Relaxed structures: BaNiO3

In BaNiO3, every O atom was replaced by S or Se. Each began in the structure of BaNiO3, and the atoms and the lattice relaxed within its symmetry.

BaNiS3 (P63/mmc), unstable to distortion according to a learned potential, relaxed in r2SCAN (GPAW):
{"group": "P6_3/mmc", "cell": {"a": 6.628, "c": 5.737}, "sites": [["Ba", "2d", "1/3", "2/3", 0.75], ["Ni", "2a", 0, 0, 0], ["S", "6h", 0.1547, 0.3095, 0.25]]}

BaNiS3 (P63/mmc), unstable to distortion according to a learned potential, relaxed in LDA (SIESTA):
{"group": "P6_3/mmc", "cell": {"a": 6.381, "c": 5.622}, "sites": [["Ba", "2d", "1/3", "2/3", 0.75], ["Ni", "2a", 0, 0, 0], ["S", "6h", 0.1614, 0.3227, 0.25]]}

BaNiSe3 (P63/mmc), unstable to distortion according to a learned potential, relaxed in r2SCAN (GPAW):
{"group": "P6_3/mmc", "cell": {"a": 6.862, "c": 6.076}, "sites": [["Ba", "2d", "1/3", "2/3", 0.75], ["Ni", "2a", 0, 0, 0], ["Se", "6h", 0.1584, 0.3169, 0.25]]}

BaNiSe3 (P63/mmc), unstable to distortion according to a learned potential, relaxed in LDA (SIESTA):
{"group": "P6_3/mmc", "cell": {"a": 6.585, "c": 6.014}, "sites": [["Ba", "2d", "1/3", "2/3", 0.75], ["Ni", "2a", 0, 0, 0], ["Se", "6h", 0.1672, 0.3345, 0.25]]}
